Crystal record: CoPtGeSi (P21)

The starting structure is that of CoSi (P2_13), with half of the Co replaced by Pt and half of the Si replaced by Ge in one ordered arrangement.

How was it computed?
PBEsol: plane-wave DFT (VASP), gave the structure
PET-OMat-S: machine-learned potential, relaxed for itself

Computing times, on virtual CPUs of a shared server
Method | k-points | One run
PBEsol (VASP) | 8×8×8 | 3.8 min on 2 CPUs
PET-OMat-S | n/a | under 1 s on 1 CPU
One run is the wall time to compute the 8-atom cell from scratch, at fixed geometry with those k-points, plus any analysis of its bands, orbitals and charges, which differs between methods.

The density of states is a broadened average over interpolated bands, and can be 20% or more from the value at the Fermi level itself. The properties listed below are for a state with no moment on Co.

What does the calculation predict?
Method | Formation energy (eV/atom) | Volume per atom (Å³) | Bulk modulus (GPa) | Density of states at E_F (states/eV per atom)
PBEsol | −0.372 | 13.31 | n/a | 0.49
PET-OMat-S | −0.303 | 13.79 | 157 | n/a

It has no band gap in PBEsol, and the states at the Fermi level are mainly Co d.

What is known of its stability?
At 0 K, PET-OMat-S finds it unstable, with imaginary vibration in a supercell of 64 atoms (down to 39i cm⁻¹).

Where are the atoms?
Monoclinic, P21 (No. 4), with a = 4.827 Å, b = 4.542 Å, c = 4.923 Å, β = 99.4°
Si 2a (0.148, 0.351, 0.398)
Co 2a (0.141, 0.144, 0.923)
Ge 2a (0.662, 0.145, 0.048)
Pt 2a (0.688, 0.360, 0.547)